Relaxed structures: MoCo2B4

A uniaxial stress strained MoCo2B4 along [001]. Positive strain is tensile. The atoms and the rest of the lattice relaxed, so that the only stress is the imposed one.

MoCo2B4 (Immm), -1% uniaxial strain along [001], relaxed in PBE (VASP):
{"group": "Immm", "cell": {"a": 3.031, "b": 3.074, "c": 12.314}, "sites": [["B", "4i", 0, 0, 0.3486], ["B", "4j", 0, 0.5, 0.0748], ["Co", "4i", 0, 0, 0.1856], ["Mo", "2b", 0, 0.5, 0.5]]}

MoCo2B4 (Immm), -1% uniaxial strain along [001], relaxed in LDA (CP2K):
{"group": "Immm", "cell": {"a": 2.989, "b": 3.02, "c": 12.134}, "sites": [["B", "4i", 0, 0, 0.3478], ["B", "4j", 0, 0.5, 0.0752], ["Co", "4i", 0, 0, 0.1857], ["Mo", "2b", 0, 0.5, 0.5]]}

MoCo2B4 (Immm), -2% uniaxial strain along [001], relaxed in PBE (VASP):
{"group": "Immm", "cell": {"a": 3.039, "b": 3.083, "c": 12.189}, "sites": [["B", "4i", 0, 0, 0.3488], ["B", "4j", 0, 0.5, 0.0749], ["Co", "4i", 0, 0, 0.1857], ["Mo", "2b", 0, 0.5, 0.5]]}

MoCo2B4 (Immm), -2% uniaxial strain along [001], relaxed in LDA (CP2K):
{"group": "Immm", "cell": {"a": 2.996, "b": 3.029, "c": 12.012}, "sites": [["B", "4i", 0, 0, 0.348], ["B", "4j", 0, 0.5, 0.0753], ["Co", "4i", 0, 0, 0.1857], ["Mo", "2b", 0, 0.5, 0.5]]}

MoCo2B4 (Immm), -3% uniaxial strain along [001], relaxed in PBE (VASP):
{"group": "Immm", "cell": {"a": 3.046, "b": 3.091, "c": 12.065}, "sites": [["B", "4i", 0, 0, 0.349], ["B", "4j", 0, 0.5, 0.0751], ["Co", "4i", 0, 0, 0.1858], ["Mo", "2b", 0, 0.5, 0.5]]}

MoCo2B4 (Immm), -3% uniaxial strain along [001], relaxed in r2SCAN (VASP):
{"group": "Immm", "cell": {"a": 3.035, "b": 3.072, "c": 12.006}, "sites": [["B", "4i", 0, 0, 0.3483], ["B", "4j", 0, 0.5, 0.0753], ["Co", "4i", 0, 0, 0.1858], ["Mo", "2b", 0, 0.5, 0.5]]}

MoCo2B4 (Immm), -3% uniaxial strain along [001], relaxed in LDA (CP2K):
{"group": "Immm", "cell": {"a": 3.004, "b": 3.038, "c": 11.889}, "sites": [["B", "4i", 0, 0, 0.3483], ["B", "4j", 0, 0.5, 0.0754], ["Co", "4i", 0, 0, 0.1858], ["Mo", "2b", 0, 0.5, 0.5]]}

MoCo2B4 (Immm), -3% uniaxial strain along [001], other dimensions held, relaxed in PBE (VASP):
{"group": "Immm", "cell": {"a": 3.024, "b": 3.066, "c": 12.065}, "sites": [["B", "4i", 0, 0, 0.3488], ["B", "4j", 0, 0.5, 0.0749], ["Co", "4i", 0, 0, 0.1859], ["Mo", "2b", 0, 0.5, 0.5]]}

MoCo2B4 (Immm), -3% uniaxial strain along [001], other dimensions held, relaxed in LDA (CP2K):
{"group": "Immm", "cell": {"a": 2.982, "b": 3.012, "c": 11.889}, "sites": [["B", "4i", 0, 0, 0.3481], ["B", "4j", 0, 0.5, 0.0753], ["Co", "4i", 0, 0, 0.1859], ["Mo", "2b", 0, 0.5, 0.5]]}
